Crystal record: Mn3Nb2Ru3 (Cmmm)

This crystal was derived from V5Ru3 (Cmmm) by replacing 40% of the V by Nb in an ordered pattern, then replacing V by Mn.

The geometry is from r2SCAN (VASP, 500 eV cutoff) under symmetry constraints. Values from PBEsol (VASP) and the machine-learned potential PET-OMat-S follow a separate relaxation.

Computing times, on virtual CPUs of a shared Intel Xeon server
Method | k-points | One run
r2SCAN (VASP) | 7×7×9 | 5 min on 8 CPUs
PBEsol (VASP) | 7×7×9 | 4.2 min on 4 CPUs
PET-OMat-S | n/a | under 1 s on 1 CPU
One run is the wall time to compute the 8-atom cell from scratch, at fixed geometry with those k-points, plus any analysis of its bands, orbitals and charges, which differs between methods.

r2SCAN tends to overstate a metal's moments. The formation energy's elemental references include antiferromagnetic fcc Mn. The density of states is a broadened average over interpolated bands, and can be 20% or more from the value at the Fermi level itself. Bulk Mn3Nb2Ru3 was computed with parallel spins. At its relaxed geometry under PBEsol, one antiparallel start ends within 15 meV per magnetic atom, so the true order is left open. That test may not hold for r2SCAN, which finds much larger moments.

{"space_group": "Cmmm (No. 65)", "abc_angstrom": [6.465, 8.593, 4.289], "angles": [90, 90, 90], "sites": [["Mn", "2a", 0, 0, 0], ["Nb", "4e", 0.25, 0.25, 0], ["Mn", "4h", 0.2588, 0, 0.5], ["Ru", "2b", 0, 0.5, 0], ["Ru", "4j", 0, 0.2457, 0.5]]}

At 0 K, PET-OMat-S finds no imaginary vibration in a supercell of 64 atoms.

Property | Method and value
Formation energy (eV/atom) | r2SCAN gives −0.213, PBEsol gives −0.086, PET-OMat-S gives −0.112
Spin moment per atom (μB) | r2SCAN gives 1.40, PBEsol gives 0.86
Volume per atom (Å³) | r2SCAN gives 14.89, PBEsol gives 13.84, PET-OMat-S gives 14.51
Bulk modulus (GPa) | PET-OMat-S gives 206
Density of states at E_F (states/eV per atom) | r2SCAN gives 0.68, PBEsol gives 0.60

It has no band gap in r2SCAN, and the states at the Fermi level are mainly Ru d and Mn d.